Relaxed structures: WAlO4

In WAlO4, one O atom in 24 (site 2 of 3) was replaced by B or Br. All runs used one cell of 36 atoms, in which the atoms and the lattice relaxed.

B substituting for O (site 2 of 3) in WAlO4 (C2/m), 1 in 24, spin-polarized, relaxed in HSE06:
36
Lattice="4.39 2.8893 4.5117 -4.7819 2.8519 4.5614 -0.2327 -5.8184 4.5853" pbc="T T T"
O -1.586 1.4 3.192
O 0.687 -0.071 3.704
W -0.238 -4.204 4.573
W -0.234 -1.606 4.564
W -0.309 1.521 4.649
O 3.443 2.935 5.399
O -1.166 -0.042 5.486
O -1.268 -2.913 5.611
B -1.138 3.063 5.58
O 1.087 -4.399 5.942
O -3.475 -1.482 5.945
O 1.114 -1.52 5.942
O 1.21 1.422 5.896
O -3.514 1.368 5.959
Al 2.007 -0.023 6.715
Al 2.018 2.888 6.749
Al 2.01 -2.957 6.81
Al -2.537 -0.07 6.795
Al -2.66 -2.942 6.94
Al -2.827 2.781 7.028
O -1.727 -1.457 7.701
O 2.83 -1.46 7.723
O 2.887 1.386 7.693
O -1.731 4.228 7.663
O -1.785 1.386 7.765
O 0.601 -3.046 8.14
O -3.938 -0.07 8.127
O 0.598 0.105 8.089
O 0.542 2.798 8.149
O -4.086 -2.92 8.228
W -0.324 -1.635 9.029
W -0.386 1.313 9.076
W -0.39 4.308 9.074
O -1.357 0.029 10.041
O -1.361 2.786 9.98
O 0.975 -1.438 10.454

B substituting for O (site 2 of 3) in WAlO4 (C2/m), 1 in 24, spin-polarized, relaxed in PBEsol:
36
Lattice="4.4045 2.8751 4.5408 -4.7995 2.8418 4.5899 -0.2307 -5.7801 4.6059" pbc="T T T"
O -1.551 1.396 3.183
O 0.701 -0.076 3.711
W -0.233 -4.211 4.588
W -0.226 -1.601 4.587
W -0.295 1.507 4.661
O 3.475 2.863 5.426
O -1.167 -0.036 5.518
O 3.366 -0.008 5.519
O -1.274 -2.908 5.629
B -1.192 3.022 5.587
O 1.194 1.424 5.935
O 1.093 -4.371 5.977
O 1.109 -1.501 5.978
O -3.49 -1.447 5.979
O -3.521 1.356 5.995
Al 2.032 -2.927 6.832
Al -2.53 -0.051 6.84
Al 1.949 -0.01 6.821
Al 2.059 2.874 6.765
Al -2.657 -2.918 6.969
Al -2.837 2.788 7.049
O -1.733 -1.448 7.737
O -1.751 4.222 7.743
O 2.844 -1.455 7.769
O -1.777 1.417 7.811
O 2.886 1.395 7.751
O 0.615 2.857 8.132
O 0.601 -2.983 8.191
O -3.936 -0.072 8.175
O 0.588 0.098 8.15
O -4.097 -2.959 8.284
W -0.345 -1.569 9.104
W -0.394 1.403 9.139
W -0.394 4.198 9.126
O -1.362 0.019 10.096
O 0.991 -1.426 10.504

B substituting for O (site 2 of 3) in WAlO4 (C2/m), 1 in 24, spin-polarized, relaxed in r2SCAN:
36
Lattice="4.3967 2.8869 4.5357 -4.7925 2.8583 4.5831 -0.2265 -5.8023 4.5961" pbc="T T T"
O -1.556 1.397 3.172
O 0.706 -0.085 3.7
W -0.229 -4.212 4.583
W -0.223 -1.606 4.576
W -0.298 1.51 4.654
O 3.464 2.883 5.423
O -1.165 -0.037 5.509
O 3.374 -0.017 5.502
O -1.273 -2.911 5.621
B -1.176 3.023 5.558
O 1.201 1.429 5.929
O 1.088 -4.383 5.971
O 1.112 -1.505 5.975
O -3.482 -1.446 5.972
O -3.514 1.369 5.986
Al 2.031 -2.935 6.826
Al -2.523 -0.05 6.83
Al 1.951 -0.007 6.806
Al 2.043 2.889 6.761
Al -2.652 -2.93 6.952
Al -2.824 2.804 7.041
O -1.732 -1.451 7.719
O 2.882 1.398 7.739
O -1.754 4.249 7.735
O 2.84 -1.455 7.758
O -1.776 1.426 7.795
O 0.583 0.116 8.147
O 0.6 2.866 8.135
O 0.607 -3.002 8.173
O -3.925 -0.06 8.161
O -4.086 -2.952 8.266
W -0.344 -1.6 9.085
W -0.392 1.405 9.127
W -0.394 4.248 9.117
O -1.354 0.034 10.072
O 0.988 -1.428 10.49

B substituting for O (site 2 of 3) in WAlO4 (C2/m), 1 in 24, spin-polarized, relaxed in r2SCAN+rVV10:
36
Lattice="4.3914 2.8825 4.525 -4.7775 2.8513 4.5652 -0.2241 -5.7952 4.5843" pbc="T T T"
O -1.551 1.395 3.165
O 0.705 -0.081 3.69
W -0.228 -4.207 4.571
W -0.22 -1.604 4.564
W -0.296 1.509 4.643
O 3.459 2.878 5.412
O -1.16 -0.038 5.495
O 3.369 -0.019 5.493
O -1.267 -2.908 5.61
B -1.166 3.027 5.552
O 1.205 1.426 5.908
O 1.091 -4.381 5.954
O 1.114 -1.504 5.957
O -3.469 -1.449 5.952
O -3.501 1.362 5.965
Al 2.045 2.883 6.742
Al 2.03 -2.934 6.807
Al -2.514 -0.053 6.81
Al 1.953 -0.01 6.786
Al -2.643 -2.927 6.934
Al -2.813 2.794 7.013
O 2.837 -1.456 7.739
O -1.722 -1.449 7.698
O 2.881 1.396 7.718
O -1.741 4.236 7.706
O -1.768 1.42 7.773
O 0.614 -3.004 8.145
O -3.91 -0.064 8.131
O 0.591 0.112 8.118
O 0.609 2.855 8.105
O -4.071 -2.952 8.236
W -0.331 -1.598 9.055
W -0.384 1.399 9.1
W -0.385 4.238 9.087
O -1.344 0.031 10.047
O 0.999 -1.426 10.457

Br substituting for O (site 2 of 3) in WAlO4 (C2/m), 1 in 24, spin-polarized, relaxed in HSE06:
36
Lattice="4.3541 2.8672 4.5238 -5.0169 2.8516 4.8219 -0.3466 -5.7347 4.6828" pbc="T T T"
O -1.627 1.364 3.24
O 0.748 -0.148 3.684
O 0.616 -2.932 3.774
W -0.337 -4.431 4.677
W -0.401 -1.361 4.725
W -0.333 1.109 4.653
O 3.258 2.874 5.536
O -1.334 -2.885 5.625
O -1.484 -0.05 5.738
Br -1.442 2.923 5.75
O 1.047 1.378 5.97
O 1.014 -1.447 6.063
O 0.869 -4.315 6.167
O -3.671 -1.464 6.197
O -3.792 1.414 6.27
Al 2.018 -0.018 6.795
Al 1.82 2.84 6.882
Al -2.672 -2.882 6.998
Al 1.591 -2.851 7.128
Al -2.989 -0.028 7.204
Al -3.044 2.849 7.343
O 2.698 -1.474 7.828
O 2.725 1.433 7.762
O -1.935 -1.409 7.946
O -2.036 1.382 8.017
O -2.083 4.331 8.069
O 0.532 0.124 8.2
O 0.278 -2.845 8.399
O 0.283 2.935 8.359
O -4.237 -2.878 8.498
W -0.5 -1.139 9.194
W -0.605 1.395 9.303
W -0.648 4.443 9.338
O -1.61 0.03 10.276
O -1.594 2.843 10.259
O 0.707 -1.396 10.646

Br substituting for O (site 2 of 3) in WAlO4 (C2/m), 1 in 24, spin-polarized, relaxed in PBEsol:
36
Lattice="4.3671 2.8764 4.5435 -4.9637 2.8634 4.7756 -0.3109 -5.7562 4.6698" pbc="T T T"
O -1.573 1.389 3.241
O 0.77 -0.175 3.699
O 0.639 -2.941 3.771
W -0.273 1.14 4.617
W -0.31 -4.486 4.669
W -0.377 -1.424 4.719
O -1.304 -2.909 5.619
O 3.251 2.868 5.572
O -1.43 -0.05 5.696
Br -1.391 2.939 5.707
O 1.028 -1.443 6.044
O 1.06 1.396 5.959
O 0.913 -4.34 6.153
O -3.621 -1.449 6.165
O -3.726 1.425 6.232
Al 2.05 -0.019 6.809
Al 1.822 2.867 6.909
Al -2.67 -2.87 7.009
Al 1.706 -2.873 7.061
Al -2.92 -0.014 7.157
Al -2.974 2.855 7.296
O 2.75 -1.477 7.814
O 2.771 1.452 7.782
O -1.867 -1.393 7.907
O -1.967 1.399 7.975
O -2.009 4.333 8.02
O 0.615 0.129 8.167
O 0.378 2.932 8.314
O -4.12 -2.897 8.428
O 0.361 -2.863 8.366
W -0.435 -1.137 9.176
W -0.542 1.389 9.279
W -0.581 4.446 9.309
O -1.543 2.859 10.236
O -1.589 0.037 10.275
O 0.773 -1.388 10.648

Br substituting for O (site 2 of 3) in WAlO4 (C2/m), 1 in 24, spin-polarized, relaxed in r2SCAN:
36
Lattice="4.3644 2.8758 4.5361 -4.9923 2.8597 4.8002 -0.3296 -5.7541 4.6796" pbc="T T T"
O -1.607 1.37 3.236
O 0.764 -0.156 3.685
O 0.638 -2.94 3.769
W -0.311 1.114 4.645
W -0.32 -4.451 4.674
W -0.39 -1.38 4.726
O -1.326 -2.901 5.627
O 3.258 2.88 5.553
O -1.476 -0.048 5.737
Br -1.421 2.93 5.733
O 1.061 1.384 5.97
O 1.03 -1.449 6.059
O 0.892 -4.331 6.166
O -3.649 -1.466 6.184
O -3.763 1.417 6.253
Al 2.033 -0.017 6.805
Al 1.827 2.851 6.899
Al -2.67 -2.89 7.008
Al 1.65 -2.862 7.097
Al -2.95 -0.026 7.18
Al -3.007 2.857 7.323
O 2.73 -1.476 7.824
O 2.748 1.438 7.77
O -1.902 -1.41 7.931
O -2.003 1.389 8.004
O -2.046 4.339 8.051
O 0.575 0.121 8.188
O 0.334 2.935 8.339
O 0.328 -2.851 8.384
O -4.179 -2.89 8.46
W -0.465 -1.146 9.187
W -0.575 1.397 9.299
W -0.611 4.454 9.327
O -1.6 0.029 10.286
O -1.569 2.853 10.255
O 0.74 -1.4 10.652

Br substituting for O (site 2 of 3) in WAlO4 (C2/m), 1 in 24, spin-polarized, relaxed in r2SCAN+rVV10:
36
Lattice="4.3565 2.8733 4.5296 -4.962 2.8573 4.7728 -0.3182 -5.7497 4.6629" pbc="T T T"
O -1.593 1.368 3.223
O 0.771 -0.162 3.675
O 0.648 -2.935 3.756
W -0.298 1.114 4.625
W -0.31 -4.448 4.658
W -0.382 -1.382 4.712
O 3.25 2.877 5.544
O -1.315 -2.902 5.61
O -1.466 -0.047 5.719
Br -1.406 2.926 5.703
O 1.038 -1.445 6.038
O 1.066 1.383 5.953
O 0.903 -4.329 6.144
O -3.626 -1.465 6.158
O -3.734 1.416 6.223
Al 2.037 -0.015 6.788
Al 1.825 2.848 6.888
Al -2.656 -2.888 6.988
Al 1.681 -2.861 7.055
Al -2.921 -0.025 7.147
Al -2.975 2.855 7.291
O 2.741 -1.473 7.798
O 2.754 1.438 7.751
O -1.877 -1.409 7.901
O -1.975 1.388 7.972
O -2.015 4.333 8.014
O 0.596 0.122 8.159
O 0.353 -2.85 8.35
O 0.359 2.927 8.305
O -4.134 -2.888 8.414
W -0.442 -1.148 9.154
W -0.555 1.394 9.269
W -0.586 4.451 9.293
O -1.545 2.854 10.218
O -1.587 0.027 10.258
O 0.753 -1.4 10.621

Br substituting for O (site 2 of 3) in WAlO4 (C2/m), 1 in 24, spin-polarized, relaxed in HISS:
36
Lattice="4.3372 2.8586 4.5068 -4.9889 2.8442 4.7948 -0.3401 -5.7172 4.6598" pbc="T T T"
O -1.62 1.358 3.223
O 0.75 -0.147 3.666
O 0.615 -2.919 3.758
W -0.325 1.107 4.63
W -0.331 -4.418 4.654
W -0.394 -1.348 4.702
O 3.248 2.866 5.514
O -1.319 -2.876 5.595
O -1.474 -0.047 5.712
Br -1.43 2.914 5.721
O 1.048 1.373 5.945
O 1.013 -1.439 6.036
O 0.871 -4.304 6.135
O -3.651 -1.462 6.164
O -3.768 1.413 6.235
Al 2.016 -0.014 6.767
Al 1.816 2.832 6.852
Al -2.652 -2.876 6.964
Al 1.594 -2.841 7.088
Al -2.967 -0.028 7.162
Al -3.019 2.84 7.306
O 2.721 1.432 7.731
O 2.694 -1.469 7.795
O -1.917 -1.405 7.908
O -2.016 1.378 7.979
O -2.063 4.321 8.029
O 0.536 0.124 8.164
O 0.285 2.925 8.324
O 0.284 -2.84 8.359
O -4.21 -2.867 8.454
W -0.491 -1.135 9.15
W -0.593 1.388 9.259
W -0.639 4.434 9.295
O -1.597 0.028 10.227
O -1.576 2.837 10.208
O 0.711 -1.392 10.594
